Computed properties of FeCo5Al2 (I4/mmm)

FeCo5Al2 was modelled from FeCo5Ga2 (I4/mmm) by replacing Ga by Al.

PBEsol: plane-wave DFT (VASP), gave the structure
MACE-MPA-0: machine-learned potential, relaxed for itself
MS-PBEl: meta-GGA DFT (VASP), at the PBEsol geometry
r2SCAN: meta-GGA DFT (GPAW), relaxed for itself

Computing times, on virtual CPUs of a shared Intel Xeon server
Method | k-points | One run
PBEsol (VASP) | 10×10×10 | not given
MS-PBEl (VASP) | 10×10×10 | not given
r2SCAN (GPAW) | 10×10×10 | 13 min on 8 CPUs
MACE-MPA-0 | n/a | under 1 s on 1 CPU
PBEsol+DMFT (w2dynamics) | 12×12×12 | not given
One run is the wall time to compute the 8-atom cell from scratch, at fixed geometry with those k-points, plus any analysis of its bands, orbitals and charges, which differs between methods. DMFT's k-points and times are for primitive cells, which can have fewer atoms, and one run covers its bands and all the iterations of its loop.

MS-PBEl is a meta-GGA “made simple”, meant for molecules on metals. The density of states is a broadened average over interpolated bands, and can be 20% or more from the value at the Fermi level itself. Bulk FeCo5Al2 was computed with parallel spins. At its relaxed geometry under PBEsol, the lower of two antiparallel starts ends within 15 meV per magnetic atom, so the true order is left open.

The crystal is tetragonal (I4/mmm). Its primitive cell in POSCAR format:
FeCo5Al2
1.0
0 0 3.9527
-3.9527 0 0
1.9763 -5.6621 1.9763
Fe Co Al
1 5 2
Direct
0 0 0
0.5 0.5 0
0.6211 0.8789 0.7578
0.3789 0.1211 0.2422
0.1211 0.3789 0.7578
0.8789 0.6211 0.2422
0.2502 0.7498 0.4996
0.7498 0.2502 0.5004

Property | Method and value
Formation energy (eV/atom) | PBEsol gives −0.252, MACE-MPA-0 gives −0.257, r2SCAN gives −0.312
Spin moment per atom (μB) | PBEsol gives 1.10, MS-PBEl gives 1.22, r2SCAN gives 1.34
Volume per atom (Å³) | PBEsol gives 11.06, MACE-MPA-0 gives 11.60, r2SCAN gives 11.55
Bulk modulus (GPa) | MACE-MPA-0 gives 189
Density of states at E_F (states/eV per atom) | PBEsol gives 0.90, MS-PBEl gives 0.41, r2SCAN gives 0.42

It has no band gap in PBEsol, and the states at the Fermi level are mainly Co d. Dynamical mean-field theory (PBEsol+DMFT in w2dynamics; U = 7.3 eV and J = 0.88 eV on Co d; U = 6.6 eV and J = 0.82 eV on Fe d) describes the paramagnet at 600 K. Such results depend on U and J. The paramagnet is a metal whose carriers scatter off the localised d electrons of Fe, so no mass enhancement is given. It has unscreened d moments of up to 2.5 μB.

At 0 K, MACE-MPA-0 finds no imaginary vibration in a supercell of 64 atoms.